Relaxed structures: MoCl3

One point defect at a time was put into MoCl3: Cl vacancy (site 1 of 2); Mo vacancy; Mo interstitial. The perfect cell has 32 atoms. Its lattice was held, and the atoms relaxed.

A neutral Mo vacancy in MoCl3 (C2/m), 32-atom cell, spin-polarized, relaxed in rVV10:
{"group": "C2", "cell": {"a": 24.042, "b": 9.853, "c": 6.149, "beta": 93.81}, "sites": [["Cl", "4c", 0.0538, 0.1561, 0.7017], ["Cl", "4c", 0.0562, 0.8357, 0.681], ["Cl", "4c", 0.0566, 0.6691, 0.1794], ["Cl", "4c", 0.0573, 0.3268, 0.1633], ["Cl", "4c", 0.0636, 0.4988, 0.6569], ["Cl", "4c", 0.0675, 0.0016, 0.1872], ["Cl", "4c", 0.1803, 0.4998, 0.0632], ["Cl", "4c", 0.1811, 0.0003, 0.563], ["Cl", "4c", 0.1928, 0.6698, 0.5673], ["Cl", "4c", 0.1929, 0.8311, 0.0659], ["Cl", "4c", 0.1931, 0.3303, 0.5671], ["Cl", "4c", 0.1932, 0.1694, 0.0658], ["Mo", "2a", 0, 0.1594, 0], ["Mo", "2a", 0, 0.8572, 0], ["Mo", "2b", 0, 0.6452, 0.5], ["Mo", "4c", 0.2496, 0.6397, 0.2498], ["Mo", "4c", 0.2497, 0.3605, 0.25]]}

A neutral Mo interstitial in MoCl3 (C2/m), 32-atom cell, spin-polarized, relaxed in rVV10:
33
Lattice="-6.1484 0 -0.0477 0 -9.8528 0 -0.8914 4.9264 11.9879" pbc="T T T"
Mo -3.169 -6.242 0.108
Cl -5.346 -6.68 1.319
Cl -5.27 -3.424 1.338
Cl -1.723 -1.37 1.26
Mo -0.366 -9.115 1.356
Cl -4.459 -0.397 1.61
Cl -2.249 -4.671 1.669
Cl -2.356 -7.839 1.852
Cl -6.085 -4.927 4.288
Cl -3.04 0.013 4.377
Cl -3.019 -3.23 4.62
Cl -6.11 -1.661 4.588
Cl -6.071 1.647 4.57
Cl -2.977 -6.537 4.689
Mo -5.049 -6.285 5.964
Mo -5.069 -3.538 5.955
Mo -1.994 -1.369 6.015
Mo -1.975 1.383 6.012
Cl -0.94 -6.607 7.345
Cl -4.054 -1.661 7.348
Cl -4.029 1.675 7.333
Cl -0.967 -3.257 7.368
Cl -4.038 -4.899 7.625
Cl -0.953 0.005 7.673
Cl -1.71 -5.182 10.078
Cl -5.124 -0.104 10.295
Cl -4.867 3.158 10.265
Cl -2.128 -1.562 10.564
Cl -1.962 1.625 10.704
Cl -4.619 -3.453 10.833
Mo -6.954 -3.435 11.312
Mo -4.223 1.437 11.864
Mo -6.71 3.399 11.852
